Crystal record: SrCaAu2P2 (P-3m1)

SrCaAu2P2 was built from SrCaAg2P2 (P-3m1) by replacing Ag by Au.

r2SCAN: meta-GGA DFT (VASP), gave the structure
PBEsol: plane-wave DFT (Quantum ESPRESSO), relaxed for itself
PET-OMAD-S: machine-learned potential, relaxed for itself
M05-2X: hybrid DFT (VASP), at the r2SCAN geometry

Computing times, on virtual CPUs of a shared Intel Xeon server
Method | k-points | One run
r2SCAN (VASP) | 7×7×3 | not given
r2SCAN (GPAW) | 7×7×3 | not given
PBEsol (Quantum ESPRESSO) | 7×7×3 | 4 min on 1 CPU
TPSS (Quantum ESPRESSO) | 7×7×3 | 3.7 min on 2 CPUs
TASK (VASP) | 7×7×3 | not given
HSE06 (VASP) | 4×4×2 | not given
M05-2X (VASP) | 4×4×2 | not given
PET-OMAD-S | n/a | under 1 s on 1 CPU
One run is the wall time to compute the 6-atom cell from scratch, at fixed geometry with those k-points, plus any analysis of its bands, orbitals and charges, which differs between methods.

The formation energy's elemental references include orthorhombic P. M05-2X is a global hybrid meta-GGA of the Minnesota family, with many parameters that were fitted to molecules. M05-2X typically makes a semiconductor's gap 2.1 eV too wide.

The crystal is trigonal, P-3m1 (No. 164), with a = 4.303 Å, c = 8.219 Å. Its sites are P 2d (2/3, 1/3, 0.259); Ca 1b (0, 0, 1/2); Sr 1a (0, 0, 0); Au 2d (1/3, 2/3, 0.265).

Band gap (eV): r2SCAN gives 0.00, PBEsol gives 0.00, M05-2X gives 2.09
Formation energy (eV/atom): r2SCAN gives −1.033, PBEsol gives −0.939, PET-OMAD-S gives −0.936
Volume per atom (Å³): r2SCAN gives 21.96, PBEsol gives 21.29, PET-OMAD-S gives 21.31
Bulk modulus (GPa): PBEsol gives 76, PET-OMAD-S gives 70
Shear modulus (GPa): PBEsol gives 43, PET-OMAD-S gives 40
Debye temperature from elasticity (K): PBEsol gives 283, PET-OMAD-S gives 274
Highest TO phonon at Γ (cm⁻¹): PBEsol gives 246, PET-OMAD-S gives 248

It has no band gap in r2SCAN.

At 0 K, PBEsol finds no imaginary vibration at the zone centre.